Crystal record: Ta2Mo8Ge3Si3 (C2)

Ta2Mo8Ge3Si3 was modelled from V2Mo8Ge3Si3 (C2; itself made from VMo4Si3 by substitution) by replacing V by Ta.

r2SCAN: meta-GGA DFT (our DFT code), gave the structure
PBE: plane-wave DFT (GPAW), relaxed for itself
PET-OMat-S: machine-learned potential, relaxed for itself

Computing times, on virtual CPUs of a shared Intel Xeon (Granite Rapids) server
Method | k-points | One run
r2SCAN (our DFT code) | 4×4×7 | 3.7 min on 2 CPUs
r2SCAN (VASP) | 4×4×7 | not given
PBE (GPAW) | 4×4×7 | not given
r2SCAN+rVV10 (VASP) | 4×4×7 | not given
PET-OMat-S | n/a | under 1 s on 1 CPU
One run is the wall time to compute the 16-atom cell from scratch, at fixed geometry with those k-points, plus any analysis of its bands, orbitals and charges, which differs between methods.

The density of states is a broadened average over interpolated bands, and can be 20% or more from the value at the Fermi level itself. The k-mesh alone can make changes of about 3% in the density of states, so its trend here is hardly resolved.

Property | Method and value
Formation energy (eV/atom) | r2SCAN gives −0.265, PBE gives −0.267, PET-OMat-S gives −0.260
Volume per atom (Å³) | r2SCAN gives 14.95, PBE gives 15.19, PET-OMat-S gives 15.19
Bulk modulus (GPa) | PET-OMat-S gives 210
Density of states within 0.4 eV of E_F (states/eV per atom) | r2SCAN gives 0.62, PBE gives 0.68

It has no band gap in r2SCAN, and the states at the Fermi level are mainly Mo d.

At 0 K, PET-OMat-S finds no imaginary vibration in a supercell of 32 atoms.

The crystal is monoclinic (C2). Its primitive cell in POSCAR format:
Ta2Mo8Ge3Si3
1.0
5.4843 -4.8827 -0.0576
5.4843 4.8827 -0.0576
-2.2494 0 4.4902
Si Ta Ge Mo
3 2 3 8
Direct
0.9993 0.0007 0.5
0.1566 0.4992 0.5783
0.5008 0.8434 0.4217
0.4973 0.5027 0
0.4977 0.5023 0.5
0.9996 0.0004 0
0.8446 0.4991 0.9222
0.5009 0.1554 0.0778
0.6997 0.1494 0.6711
0.2955 0.8422 0.8152
0.1546 0.2991 0.9736
0.8506 0.3003 0.3289
0.847 0.7029 0.5219
0.1578 0.7045 0.1848
0.7009 0.8454 0.0264
0.2971 0.153 0.4781